Relaxed structures: TiTa3Nb2C3

One point defect at a time was put into TiTa3Nb2C3: C vacancy (site 3 of 3); Ti vacancy; Ta-on-Nb antisite (site 1 of 2). The perfect cell has 36 atoms. Its lattice was held, and the atoms relaxed.

TiTa3Nb2C3 (P3m1), relaxed in PBEsol:
{"group": "P3m1", "cell": {"a": 3.087, "c": 14.749}, "sites": [["C", "1b", "1/3", "2/3", 0.336], ["C", "1b", "1/3", "2/3", 0.6646], ["C", "1b", "1/3", "2/3", 0.998], ["Nb", "1a", 0, 0, 0.0831], ["Nb", "1c", "2/3", "1/3", 0.2512], ["Ta", "1a", 0, 0, 0.4201], ["Ta", "1a", 0, 0, 0.7485], ["Ta", "1c", "2/3", "1/3", 0.914], ["Ti", "1c", "2/3", "1/3", 0.5844]]}

TiTa3Nb2C3 (P3m1), relaxed in r2SCAN+D3(BJ)-ATM:
{"group": "P3m1", "cell": {"a": 3.098, "c": 14.812}, "sites": [["C", "1a", 0, 0, 0.3362], ["C", "1a", 0, 0, 0.6651], ["C", "1a", 0, 0, 0.9976], ["Nb", "1b", "1/3", "2/3", 0.2509], ["Nb", "1c", "2/3", "1/3", 0.0832], ["Ta", "1b", "1/3", "2/3", 0.9135], ["Ta", "1c", "2/3", "1/3", 0.4205], ["Ta", "1c", "2/3", "1/3", 0.7489], ["Ti", "1b", "1/3", "2/3", 0.5841]]}

A neutral C vacancy (site 3 of 3) in TiTa3Nb2C3 (P3m1), 36-atom cell, relaxed in r2SCAN:
{"group": "P3m1", "cell": {"a": 6.212, "c": 14.847}, "sites": [["C", "1a", 0, 0, 0.0025], ["C", "1a", 0, 0, 0.3352], ["C", "3d", 0, 0.5, 0.6636], ["C", "3d", 0.0002, 0.5001, 0.0023], ["C", "3d", 0.5002, 0.0005, 0.3349], ["Nb", "1b", "1/3", "2/3", 0.9155], ["Nb", "1c", "2/3", "1/3", 0.7469], ["Nb", "3d", 0.1688, 0.3375, 0.7498], ["Nb", "3d", 0.3333, 0.1666, 0.9169], ["Ta", "1b", "1/3", "2/3", 0.2518], ["Ta", "1b", "1/3", "2/3", 0.5826], ["Ta", "1c", "2/3", "1/3", 0.0864], ["Ta", "3d", 0.1668, 0.3336, 0.0862], ["Ta", "3d", 0.3335, 0.1667, 0.2513], ["Ta", "3d", 0.3368, 0.1684, 0.5784], ["Ti", "1c", "2/3", "1/3", 0.417], ["Ti", "3d", 0.1664, 0.3328, 0.416]]}

A neutral C vacancy (site 3 of 3) in TiTa3Nb2C3 (P3m1), 36-atom cell, relaxed in PBEsol:
{"group": "P3m1", "cell": {"a": 6.175, "c": 14.749}, "sites": [["C", "1a", 0, 0, 0.002], ["C", "1a", 0, 0, 0.3357], ["C", "3d", 0.0004, 0.5002, 0.0016], ["C", "3d", 0.5001, 0.0001, 0.6638], ["C", "3d", 0.5003, 0.0006, 0.3357], ["Nb", "1b", "1/3", "2/3", 0.9151], ["Nb", "1c", "2/3", "1/3", 0.7468], ["Nb", "3d", 0.1685, 0.3371, 0.7496], ["Nb", "3d", 0.333, 0.1665, 0.9168], ["Ta", "1b", "1/3", "2/3", 0.2521], ["Ta", "1b", "1/3", "2/3", 0.5826], ["Ta", "1c", "2/3", "1/3", 0.0858], ["Ta", "3d", 0.1669, 0.3337, 0.0857], ["Ta", "3d", 0.3335, 0.1668, 0.2516], ["Ta", "3d", 0.3359, 0.1679, 0.5788], ["Ti", "1c", "2/3", "1/3", 0.4173], ["Ti", "3d", 0.1663, 0.3326, 0.416]]}

A neutral C vacancy (site 3 of 3) in TiTa3Nb2C3 (P3m1), 36-atom cell, relaxed in r2SCAN+D3(BJ)-ATM:
{"group": "P3m1", "cell": {"a": 6.197, "c": 14.812}, "sites": [["C", "1a", 0, 0, 0.0024], ["C", "1a", 0, 0, 0.3353], ["C", "3d", 0, 0.5, 0.6636], ["C", "3d", 0.0002, 0.5001, 0.0022], ["C", "3d", 0.5002, 0.0005, 0.3351], ["Nb", "1b", "1/3", "2/3", 0.9152], ["Nb", "1c", "2/3", "1/3", 0.747], ["Nb", "3d", 0.1686, 0.3372, 0.7499], ["Nb", "3d", 0.3332, 0.1666, 0.9167], ["Ta", "1b", "1/3", "2/3", 0.2517], ["Ta", "1b", "1/3", "2/3", 0.5823], ["Ta", "1c", "2/3", "1/3", 0.0865], ["Ta", "3d", 0.1668, 0.3336, 0.0863], ["Ta", "3d", 0.3335, 0.1667, 0.2512], ["Ta", "3d", 0.3363, 0.1681, 0.5783], ["Ti", "1c", "2/3", "1/3", 0.4172], ["Ti", "3d", 0.1664, 0.3329, 0.4162]]}

A neutral Ti vacancy in TiTa3Nb2C3 (P3m1), 36-atom cell, relaxed in r2SCAN:
{"group": "P3m1", "cell": {"a": 6.212, "c": 14.847}, "sites": [["C", "1b", "1/3", "2/3", 0.0025], ["C", "1b", "1/3", "2/3", 0.3381], ["C", "1b", "1/3", "2/3", 0.6628], ["C", "3d", 0.3332, 0.1666, 0.0032], ["C", "3d", 0.3335, 0.1668, 0.6646], ["C", "3d", 0.3459, 0.1729, 0.3313], ["Nb", "1a", 0, 0, 0.75], ["Nb", "1c", "2/3", "1/3", 0.9175], ["Nb", "3d", 0.1665, 0.333, 0.9176], ["Nb", "3d", 0.5003, 0.0006, 0.7488], ["Ta", "1a", 0, 0, 0.0874], ["Ta", "1c", "2/3", "1/3", 0.2447], ["Ta", "1c", "2/3", "1/3", 0.5786], ["Ta", "3d", 0.0009, 0.5004, 0.0867], ["Ta", "3d", 0.164, 0.3281, 0.2551], ["Ta", "3d", 0.1651, 0.3301, 0.5817], ["Ti", "3d", 0.5073, 0.0146, 0.412]]}

A neutral Ti vacancy in TiTa3Nb2C3 (P3m1), 36-atom cell, relaxed in PBEsol:
{"group": "P3m1", "cell": {"a": 6.175, "c": 14.749}, "sites": [["C", "1b", "1/3", "2/3", 0.0021], ["C", "1b", "1/3", "2/3", 0.3383], ["C", "1b", "1/3", "2/3", 0.6627], ["C", "3d", 0.3332, 0.1666, 0.0027], ["C", "3d", 0.3336, 0.1668, 0.6642], ["C", "3d", 0.3449, 0.1725, 0.3324], ["Nb", "1a", 0, 0, 0.7492], ["Nb", "1c", "2/3", "1/3", 0.9175], ["Nb", "3d", 0.1665, 0.333, 0.9174], ["Nb", "3d", 0.5001, 0.0002, 0.7483], ["Ta", "1a", 0, 0, 0.087], ["Ta", "1c", "2/3", "1/3", 0.2458], ["Ta", "1c", "2/3", "1/3", 0.5792], ["Ta", "3d", 0.0008, 0.5004, 0.0865], ["Ta", "3d", 0.1641, 0.3283, 0.2554], ["Ta", "3d", 0.1655, 0.331, 0.5809], ["Ti", "3d", 0.5062, 0.0123, 0.413]]}

A neutral Ti vacancy in TiTa3Nb2C3 (P3m1), 36-atom cell, relaxed in r2SCAN+D3(BJ)-ATM:
{"group": "P3m1", "cell": {"a": 6.197, "c": 14.812}, "sites": [["C", "1b", "1/3", "2/3", 0.0024], ["C", "1b", "1/3", "2/3", 0.3383], ["C", "1b", "1/3", "2/3", 0.6626], ["C", "3d", 0.3332, 0.1666, 0.0031], ["C", "3d", 0.3335, 0.1667, 0.6644], ["C", "3d", 0.3455, 0.1728, 0.3317], ["Nb", "1a", 0, 0, 0.75], ["Nb", "1c", "2/3", "1/3", 0.9173], ["Nb", "3d", 0.1665, 0.333, 0.9174], ["Nb", "3d", 0.5003, 0.0005, 0.7488], ["Ta", "1a", 0, 0, 0.0875], ["Ta", "1c", "2/3", "1/3", 0.2449], ["Ta", "1c", "2/3", "1/3", 0.5784], ["Ta", "3d", 0.0009, 0.5004, 0.0868], ["Ta", "3d", 0.164, 0.3281, 0.2551], ["Ta", "3d", 0.165, 0.33, 0.5811], ["Ti", "3d", 0.507, 0.0139, 0.4125]]}

A neutral Ta-on-Nb antisite (site 1 of 2) in TiTa3Nb2C3 (P3m1), 36-atom cell, relaxed in r2SCAN:
{"group": "P3m1", "cell": {"a": 6.212, "c": 14.847}, "sites": [["C", "1c", "2/3", "1/3", 0.0025], ["C", "1c", "2/3", "1/3", 0.3346], ["C", "1c", "2/3", "1/3", 0.664], ["C", "3d", 0.166, 0.332, 0.0021], ["C", "3d", 0.1666, 0.3332, 0.6639], ["C", "3d", 0.1667, 0.3333, 0.3347], ["Nb", "1b", "1/3", "2/3", 0.7488], ["Nb", "3d", 0.3329, 0.1665, 0.7493], ["Nb", "3d", 0.5002, 0.0003, 0.9169], ["Ta", "1a", 0, 0, 0.2512], ["Ta", "1a", 0, 0, 0.5798], ["Ta", "1a", 0, 0, 0.9171], ["Ta", "1b", "1/3", "2/3", 0.0858], ["Ta", "3d", 0.0001, 0.5, 0.2511], ["Ta", "3d", 0.3335, 0.1668, 0.0865], ["Ta", "3d", 0.5001, 0.0002, 0.5799], ["Ti", "1b", "1/3", "2/3", 0.4157], ["Ti", "3d", 0.3334, 0.1667, 0.4157]]}

A neutral Ta-on-Nb antisite (site 1 of 2) in TiTa3Nb2C3 (P3m1), 36-atom cell, relaxed in PBEsol:
{"group": "P3m1", "cell": {"a": 6.175, "c": 14.749}, "sites": [["C", "1c", "2/3", "1/3", 0.002], ["C", "1c", "2/3", "1/3", 0.3353], ["C", "1c", "2/3", "1/3", 0.6642], ["C", "3d", 0.1661, 0.3323, 0.0016], ["C", "3d", 0.1666, 0.3332, 0.6641], ["C", "3d", 0.1667, 0.3333, 0.3354], ["Nb", "1b", "1/3", "2/3", 0.7487], ["Nb", "3d", 0.3329, 0.1665, 0.7491], ["Nb", "3d", 0.5001, 0.0003, 0.9168], ["Ta", "1a", 0, 0, 0.2515], ["Ta", "1a", 0, 0, 0.5799], ["Ta", "1a", 0, 0, 0.9166], ["Ta", "1b", "1/3", "2/3", 0.0855], ["Ta", "3d", 0.0001, 0.5, 0.2514], ["Ta", "3d", 0.3335, 0.1667, 0.0861], ["Ta", "3d", 0.5001, 0.0002, 0.58], ["Ti", "1b", "1/3", "2/3", 0.4156], ["Ti", "3d", 0.3334, 0.1667, 0.4157]]}

A neutral Ta-on-Nb antisite (site 1 of 2) in TiTa3Nb2C3 (P3m1), 36-atom cell, relaxed in r2SCAN+D3(BJ)-ATM:
{"group": "P3m1", "cell": {"a": 6.197, "c": 14.812}, "sites": [["C", "1a", 0, 0, 0.0024], ["C", "1a", 0, 0, 0.3348], ["C", "1a", 0, 0, 0.664], ["C", "3d", 0, 0.5, 0.3349], ["C", "3d", 0.0001, 0.5001, 0.6639], ["C", "3d", 0.0013, 0.5007, 0.002], ["Nb", "1c", "2/3", "1/3", 0.749], ["Nb", "3d", 0.1669, 0.3337, 0.7494], ["Nb", "3d", 0.333, 0.1665, 0.9167], ["Ta", "1b", "1/3", "2/3", 0.2512], ["Ta", "1b", "1/3", "2/3", 0.5796], ["Ta", "1b", "1/3", "2/3", 0.9168], ["Ta", "1c", "2/3", "1/3", 0.086], ["Ta", "3d", 0.1666, 0.3332, 0.0866], ["Ta", "3d", 0.3331, 0.1665, 0.5797], ["Ta", "3d", 0.3334, 0.1667, 0.2511], ["Ti", "1c", "2/3", "1/3", 0.4159], ["Ti", "3d", 0.1666, 0.3332, 0.4159]]}
